Relaxed structures: SiC

Biaxial strain was applied to SiC in the (110) plane. Positive strain is tensile. The atoms and the rest of the lattice relaxed, so that the only stress is the imposed one.

SiC (F-43m), -3% biaxial strain in the (110) plane, relaxed in PBEsol (VASP):
{"group": "Imm2", "cell": {"a": 2.99, "b": 3.116, "c": 4.228}, "sites": [["C", "2a", 0, 0, 0.9974], ["Si", "2b", 0, 0.5, 0.7526]]}

SiC (F-43m), -1.5% biaxial strain in the (110) plane, relaxed in PBEsol (VASP):
{"group": "Imm2", "cell": {"a": 3.036, "b": 3.098, "c": 4.294}, "sites": [["C", "2a", 0, 0, 0.9988], ["Si", "2b", 0, 0.5, 0.7512]]}
